Relaxed structures: Pt10In2CS

Hydrostatic pressure was applied to Pt10In2CS. The atoms and the lattice relaxed at each pressure.

Pt10In2CS (Pmmm), at 1.5 GPa, relaxed in PBE (VASP):
{"group": "Pmmm", "cell": {"a": 4.126, "b": 7.039, "c": 7.542}, "sites": [["C", "1g", 0, 0.5, 0.5], ["In", "2s", 0.5, 0, 0.2535], ["Pt", "1a", 0, 0, 0], ["Pt", "1c", 0, 0, 0.5], ["Pt", "2o", 0.5, 0.2929, 0], ["Pt", "2p", 0.5, 0.305, 0.5], ["Pt", "4u", 0, 0.3032, 0.263], ["S", "1e", 0, 0.5, 0]]}

Pt10In2CS (Pmmm), at 3 GPa, relaxed in PBE (VASP):
{"group": "Pmmm", "cell": {"a": 4.107, "b": 7.019, "c": 7.542}, "sites": [["C", "1g", 0, 0.5, 0.5], ["In", "2s", 0.5, 0, 0.2535], ["Pt", "1a", 0, 0, 0], ["Pt", "1c", 0, 0, 0.5], ["Pt", "2o", 0.5, 0.293, 0], ["Pt", "2p", 0.5, 0.3052, 0.5], ["Pt", "4u", 0, 0.3029, 0.2625], ["S", "1e", 0, 0.5, 0]]}

Pt10In2CS (Pmmm), at 6 GPa, relaxed in PBE (VASP):
{"group": "Pmmm", "cell": {"a": 4.069, "b": 6.982, "c": 7.548}, "sites": [["C", "1g", 0, 0.5, 0.5], ["In", "2s", 0.5, 0, 0.2536], ["Pt", "1a", 0, 0, 0], ["Pt", "1c", 0, 0, 0.5], ["Pt", "2o", 0.5, 0.2931, 0], ["Pt", "2p", 0.5, 0.3055, 0.5], ["Pt", "4u", 0, 0.3025, 0.2618], ["S", "1e", 0, 0.5, 0]]}
